Relaxed structures: BiSbSe3

The amount of Sn in BiSbSe3 was varied, by putting it in place of one Bi atom in cells of 40 and 20 atoms. In each cell the atoms and the lattice relaxed.

BiSbSe3 (Pnma), relaxed in r2SCAN+D3(BJ) (VASP):
{"group": "Pnma", "cell": {"a": 11.878, "b": 4.06, "c": 11.565}, "sites": [["Bi", "4c", 0.0097, 0.25, 0.3326], ["Sb", "4c", 0.1486, 0.75, 0.0446], ["Se", "4c", 0.0545, 0.25, 0.8708], ["Se", "4c", 0.1273, 0.75, 0.4441], ["Se", "4c", 0.2105, 0.25, 0.1948]]}

Sn substituting for Bi in BiSbSe3 (Pnma), 12.5% Sn, relaxed in r2SCAN+D3(BJ) (VASP):
40
Lattice="0 -8.0961 0 11.9498 0 -0.0062 -0.0064 4.0481 11.4895" pbc="T T T"
Sb 1.765 -5.063 0.518
Sb 1.765 -1.009 0.518
Se 7.512 -5.053 0.631
Se 7.512 -1.019 0.631
Se 11.299 -5.055 1.489
Se 11.299 -1.018 1.489
Sn 6.223 -7.084 1.896
Bi 6.094 -3.036 1.903
Se 2.513 -3.036 2.248
Se 2.493 -7.084 2.255
Se 8.481 -3.036 3.492
Se 8.51 1.012 3.489
Bi 0.12 -3.036 3.834
Bi 0.107 1.012 3.803
Se 5.328 -5.097 4.207
Se 5.328 -0.975 4.207
Se 1.514 -5.065 5.124
Se 1.514 -1.007 5.124
Sb 7.739 -5.065 5.213
Sb 7.739 -1.007 5.213
Sb 4.219 -3.036 6.213
Sb 4.2 1.012 6.267
Se 10.406 -3.036 6.368
Se 10.399 1.012 6.379
Se 6.619 -3.036 7.215
Se 6.611 1.012 7.246
Bi 11.81 -5.063 7.663
Bi 11.81 -1.009 7.663
Se 3.462 -5.032 7.987
Se 3.462 -1.04 7.987
Se 9.414 -1.018 9.244
Se 9.414 3.042 9.244
Bi 5.859 -1.019 9.577
Bi 5.859 3.044 9.577
Se 0.624 -3.036 10.004
Se 0.62 1.012 10
Se 4.439 1.012 10.841
Se 4.479 -3.036 10.947
Sb 10.16 -3.036 10.982
Sb 10.147 1.012 10.978

Sn substituting for Bi in BiSbSe3 (Pnma), 12.5% Sn, relaxed in PBE+D3(BJ) (VASP):
40
Lattice="0 -8.0822 0 11.6058 0 -0.0089 -0.0089 4.0411 11.4" pbc="T T T"
Sb 1.795 -5.056 0.503
Sb 1.795 -1.006 0.503
Se 7.317 -5.049 0.655
Se 7.317 -1.013 0.655
Se 10.939 -5.046 1.476
Se 10.939 -1.016 1.476
Sn 5.9 -7.072 1.889
Bi 5.804 -3.031 1.889
Se 2.492 -7.072 2.277
Se 2.496 -3.031 2.268
Se 8.293 -3.031 3.43
Se 8.301 1.01 3.423
Bi 11.601 -3.031 3.792
Bi -0.001 1.01 3.761
Se 5.135 -5.083 4.178
Se 5.135 -0.979 4.178
Se 1.499 -5.052 5.055
Se 1.499 -1.009 5.055
Sb 7.591 -5.056 5.195
Sb 7.591 -1.006 5.195
Sb 4.023 -3.031 6.134
Sb 4.003 1.01 6.195
Se 10.083 -3.031 6.35
Se 10.08 1.01 6.35
Se 6.463 -3.031 7.16
Se 6.457 1.01 7.185
Bi 11.59 -5.056 7.613
Bi 11.59 -1.005 7.613
Se 3.304 -5.025 7.953
Se 3.304 -1.037 7.953
Se 9.089 -1.015 9.135
Se 9.089 3.036 9.135
Bi 5.798 -1.018 9.487
Bi 5.798 3.039 9.487
Se 0.645 -3.031 9.926
Se 0.64 1.01 9.928
Se 4.278 1.01 10.725
Se 4.303 -3.031 10.804
Sb 9.794 -3.031 10.913
Sb 9.775 1.01 10.911

Sn substituting for Bi in BiSbSe3 (Pnma), 25% Sn, relaxed in r2SCAN+D3(BJ) (VASP):
20
Lattice="0 4.0262 0 0.0004 0 11.3965 12.0774 0 0.0011" pbc="T T T"
Sb 1.768 3.02 0.518
Se 7.606 3.02 0.615
Se 11.428 3.02 1.499
Sn 6.319 1.007 1.887
Se 2.515 1.007 2.246
Se 8.62 1.007 3.442
Bi 0.124 1.007 3.794
Se 5.419 3.02 4.06
Se 1.529 3.02 5.112
Sb 7.813 3.02 5.139
Sb 4.249 1.007 6.203
Se 10.488 1.007 6.314
Se 6.66 1.007 7.169
Bi 11.9 3.02 7.611
Se 3.504 3.02 7.952
Se 9.501 3.02 9.176
Bi 5.925 3.02 9.53
Se 0.61 1.007 9.909
Se 4.534 1.007 10.891
Sb 10.264 1.007 10.907

Sn substituting for Bi in BiSbSe3 (Pnma), 25% Sn, relaxed in PBE+D3(BJ) (VASP):
20
Lattice="0 4.0347 0 -0.0116 0 11.2809 11.708 0 -0.0116" pbc="T T T"
Sb 1.789 3.026 0.498
Se 7.403 3.026 0.645
Se 11.032 3.026 1.465
Sn 5.998 1.009 1.872
Se 2.497 1.009 2.256
Se 8.385 1.009 3.38
Bi 0.014 1.009 3.733
Se 5.184 3.026 4.05
Se 1.512 3.026 5.021
Sb 7.641 3.026 5.125
Sb 4.055 1.009 6.09
Se 10.142 1.009 6.273
Se 6.501 1.009 7.098
Bi 11.655 3.026 7.533
Se 3.348 3.026 7.883
Se 9.148 3.026 9.028
Bi 5.842 3.026 9.403
Se 0.623 1.009 9.813
Se 4.344 1.009 10.729
Sb 9.851 1.009 10.796
